Relaxed structures: Pt5Se9Te

One point defect at a time was put into Pt5Se9Te: Se vacancy (site 3 of 9); Se vacancy (site 7 of 9); Te interstitial. The perfect cell has 45 atoms. Its lattice was held, and the atoms relaxed.

Pt5Se9Te (P3m1), relaxed in r2SCAN+D3(BJ):
{"group": "P3m1", "cell": {"a": 3.762, "c": 26.11}, "sites": [["Pt", "1b", "1/3", "2/3", 0.0069], ["Pt", "1b", "1/3", "2/3", 0.2036], ["Pt", "1b", "1/3", "2/3", 0.4004], ["Pt", "1b", "1/3", "2/3", 0.5964], ["Pt", "1b", "1/3", "2/3", 0.791], ["Se", "1a", 0, 0, 0.056], ["Se", "1a", 0, 0, 0.2526], ["Se", "1a", 0, 0, 0.4494], ["Se", "1a", 0, 0, 0.6453], ["Se", "1c", "2/3", "1/3", 0.1546], ["Se", "1c", "2/3", "1/3", 0.3514], ["Se", "1c", "2/3", "1/3", 0.5474], ["Se", "1c", "2/3", "1/3", 0.7403], ["Se", "1c", "2/3", "1/3", 0.9578], ["Te", "1a", 0, 0, 0.8472]]}

Pt5Se9Te (P3m1), relaxed in rVV10:
{"group": "P3m1", "cell": {"a": 3.862, "c": 25.727}, "sites": [["Pt", "1b", "1/3", "2/3", 0.006], ["Pt", "1b", "1/3", "2/3", 0.2028], ["Pt", "1b", "1/3", "2/3", 0.3996], ["Pt", "1b", "1/3", "2/3", 0.5964], ["Pt", "1b", "1/3", "2/3", 0.7934], ["Se", "1a", 0, 0, 0.0567], ["Se", "1a", 0, 0, 0.2533], ["Se", "1a", 0, 0, 0.4501], ["Se", "1a", 0, 0, 0.6468], ["Se", "1c", "2/3", "1/3", 0.1523], ["Se", "1c", "2/3", "1/3", 0.3492], ["Se", "1c", "2/3", "1/3", 0.5459], ["Se", "1c", "2/3", "1/3", 0.741], ["Se", "1c", "2/3", "1/3", 0.9555], ["Te", "1a", 0, 0, 0.851]]}

A neutral Se vacancy (site 3 of 9) in Pt5Se9Te (P3m1), 45-atom cell, relaxed in r2SCAN+D3(BJ):
{"group": "P31m", "cell": {"a": 6.516, "c": 26.11}, "sites": [["Pt", "3c", 0, 0.3334, 0.4003], ["Pt", "3c", 0, 0.3335, 0.2028], ["Pt", "3c", 0, 0.3343, 0.0051], ["Pt", "3c", 0, 0.3344, 0.5977], ["Pt", "3c", 0, 0.3353, 0.7926], ["Se", "1a", 0, 0, 0.1537], ["Se", "1a", 0, 0, 0.3514], ["Se", "1a", 0, 0, 0.5496], ["Se", "1a", 0, 0, 0.9553], ["Se", "2b", "1/3", "2/3", 0.1538], ["Se", "2b", "1/3", "2/3", 0.3513], ["Se", "2b", "1/3", "2/3", 0.5486], ["Se", "2b", "1/3", "2/3", 0.7417], ["Se", "2b", "1/3", "2/3", 0.9562], ["Se", "3c", 0, 0.6667, 0.4494], ["Se", "3c", 0, 0.6668, 0.2518], ["Se", "3c", 0, 0.668, 0.0542], ["Se", "3c", 0, 0.6693, 0.6471], ["Te", "3c", 0, 0.6776, 0.8476]]}

A neutral Se vacancy (site 3 of 9) in Pt5Se9Te (P3m1), 45-atom cell, relaxed in rVV10:
{"group": "P31m", "cell": {"a": 6.689, "c": 25.727}, "sites": [["Pt", "3c", 0, 0.3336, 0.4], ["Pt", "3c", 0, 0.3337, 0.2026], ["Pt", "3c", 0, 0.3346, 0.5972], ["Pt", "3c", 0, 0.3348, 0.0051], ["Pt", "3c", 0, 0.3353, 0.7936], ["Se", "1a", 0, 0, 0.1519], ["Se", "1a", 0, 0, 0.3496], ["Se", "1a", 0, 0, 0.5477], ["Se", "1a", 0, 0, 0.9531], ["Se", "2b", "1/3", "2/3", 0.1522], ["Se", "2b", "1/3", "2/3", 0.3495], ["Se", "2b", "1/3", "2/3", 0.5467], ["Se", "2b", "1/3", "2/3", 0.7415], ["Se", "2b", "1/3", "2/3", 0.9549], ["Se", "3c", 0, 0.6665, 0.4504], ["Se", "3c", 0, 0.6669, 0.2531], ["Se", "3c", 0, 0.6687, 0.6481], ["Se", "3c", 0, 0.669, 0.0556], ["Te", "3c", 0, 0.6787, 0.85]]}

A neutral Se vacancy (site 7 of 9) in Pt5Se9Te (P3m1), 45-atom cell, relaxed in r2SCAN+D3(BJ):
{"group": "P31m", "cell": {"a": 6.516, "c": 26.11}, "sites": [["Pt", "3c", 0, 0.3306, 0.4009], ["Pt", "3c", 0, 0.3334, 0.0093], ["Pt", "3c", 0, 0.3336, 0.7892], ["Pt", "3c", 0, 0.3342, 0.5922], ["Pt", "3c", 0, 0.3344, 0.2077], ["Se", "1a", 0, 0, 0.1596], ["Se", "1a", 0, 0, 0.5417], ["Se", "1a", 0, 0, 0.738], ["Se", "1a", 0, 0, 0.9602], ["Se", "2b", "1/3", "2/3", 0.1586], ["Se", "2b", "1/3", "2/3", 0.352], ["Se", "2b", "1/3", "2/3", 0.5437], ["Se", "2b", "1/3", "2/3", 0.7385], ["Se", "2b", "1/3", "2/3", 0.9601], ["Se", "3c", 0, 0.6667, 0.0584], ["Se", "3c", 0, 0.6676, 0.6411], ["Se", "3c", 0, 0.6695, 0.2571], ["Se", "3c", 0, 0.6788, 0.4473], ["Te", "3c", 0, 0.6667, 0.8454]]}

A neutral Se vacancy (site 7 of 9) in Pt5Se9Te (P3m1), 45-atom cell, relaxed in rVV10:
{"group": "P31m", "cell": {"a": 6.689, "c": 25.727}, "sites": [["Pt", "3c", 0, 0.3305, 0.3999], ["Pt", "3c", 0, 0.3336, 0.0069], ["Pt", "3c", 0, 0.3338, 0.7927], ["Pt", "3c", 0, 0.3346, 0.5946], ["Pt", "3c", 0, 0.3346, 0.2047], ["Se", "1a", 0, 0, 0.1553], ["Se", "1a", 0, 0, 0.5419], ["Se", "1a", 0, 0, 0.7399], ["Se", "1a", 0, 0, 0.9565], ["Se", "2b", "1/3", "2/3", 0.1542], ["Se", "2b", "1/3", "2/3", 0.35], ["Se", "2b", "1/3", "2/3", 0.5446], ["Se", "2b", "1/3", "2/3", 0.7404], ["Se", "2b", "1/3", "2/3", 0.9564], ["Se", "3c", 0, 0.6666, 0.0577], ["Se", "3c", 0, 0.6687, 0.2557], ["Se", "3c", 0, 0.669, 0.645], ["Se", "3c", 0, 0.6818, 0.4479], ["Te", "3c", 0, 0.667, 0.8503]]}

A neutral Te interstitial in Pt5Se9Te (P3m1), 45-atom cell, relaxed in r2SCAN+D3(BJ):
46
Lattice="5.6431 3.258 0 0 -6.5161 0 0 0 -26.1098" pbc="T T T"
Se 5.363 1.248 -25.802
Se 1.601 -5.294 -25.672
Se 3.504 -1.997 -25.672
Te 0.968 -2.731 -23.621
Te 0.337 -0.15 -21.459
Te 4.061 -0.217 -21.459
Te 2.217 -3.452 -21.272
Pt 4.128 1.961 -19.95
Pt 0.294 -4.523 -19.915
Pt 2.183 -1.251 -19.915
Se 4.06 -2.357 -18.648
Se 0.3 -2.345 -18.589
Se 2.19 0.921 -18.648
Se 2.028 -3.343 -16.417
Se 0.158 -0.088 -16.415
Se 3.917 -0.093 -16.415
Pt 0.148 -4.43 -15.153
Pt 2.029 -1.171 -15.153
Pt 3.913 2.085 -15.16
Se 0.144 -2.255 -13.896
Se 3.903 -2.257 -13.904
Se 2.025 1.006 -13.904
Se 1.902 -3.27 -11.661
Se 0.025 -0.015 -11.658
Se 3.787 -0.014 -11.658
Pt 0.018 -4.355 -10.401
Pt 1.9 -1.096 -10.401
Pt 3.78 2.162 -10.4
Se 0.015 -2.181 -9.14
Se 3.773 -2.179 -9.145
Se 1.892 1.08 -9.145
Se 1.775 -3.197 -6.909
Se 5.538 -3.201 -6.9
Se 3.66 0.063 -6.9
Pt 3.649 -4.279 -5.641
Pt 1.772 -1.022 -5.648
Pt 5.533 -1.024 -5.648
Se 1.761 -5.364 -4.389
Se 3.645 -2.102 -4.389
Se 5.536 1.148 -4.379
Se 1.62 -3.107 -2.178
Se 5.377 -3.112 -2.121
Se 3.503 0.157 -2.121
Pt 3.453 -4.166 -0.866
Pt 1.624 -0.927 -0.897
Pt 5.377 -0.943 -0.897

A neutral Te interstitial in Pt5Se9Te (P3m1), 45-atom cell, relaxed in rVV10:
46
Lattice="5.7926 3.3444 0 0 -6.6888 0 0 0 -25.7266" pbc="T T T"
Se 5.367 1.36 -25.34
Se 1.531 -5.368 -25.165
Se 3.483 -1.986 -25.165
Te 1.006 -2.81 -23.297
Te 4.279 -0.287 -21.287
Te 0.457 -0.218 -21.287
Te 2.414 -3.623 -21.051
Pt 0.413 -4.705 -19.717
Pt 2.35 -1.349 -19.717
Pt 4.365 1.939 -19.746
Se 0.418 -2.471 -18.37
Se 4.28 -2.475 -18.443
Se 2.353 0.875 -18.443
Se 2.142 -3.466 -16.238
Se 0.222 -0.126 -16.239
Se 4.082 -0.129 -16.239
Pt 0.209 -4.58 -14.968
Pt 2.141 -1.236 -14.968
Pt 4.074 2.107 -14.974
Se 0.203 -2.347 -13.701
Se 4.06 -2.347 -13.71
Se 2.131 1.002 -13.71
Se 1.956 -3.359 -11.513
Se 0.029 -0.018 -11.509
Se 3.892 -0.016 -11.509
Pt 0.019 -4.471 -10.244
Pt 1.95 -1.125 -10.244
Pt 3.88 2.219 -10.244
Se 0.014 -2.238 -8.975
Se 3.869 -2.234 -8.98
Se 1.938 1.111 -8.98
Se 1.768 -3.25 -6.792
Se 5.632 -3.256 -6.78
Se 3.705 0.095 -6.78
Pt 3.688 -4.359 -5.514
Pt 1.762 -1.015 -5.522
Pt 5.622 -1.018 -5.522
Se 1.747 -5.47 -4.253
Se 3.679 -2.123 -4.253
Se 5.625 1.212 -4.245
Se 1.552 -3.126 -2.104
Se 5.412 -3.123 -2.025
Se 3.48 0.219 -2.025
Pt 3.42 -4.204 -0.769
Pt 1.552 -0.886 -0.799
Pt 5.405 -0.901 -0.799
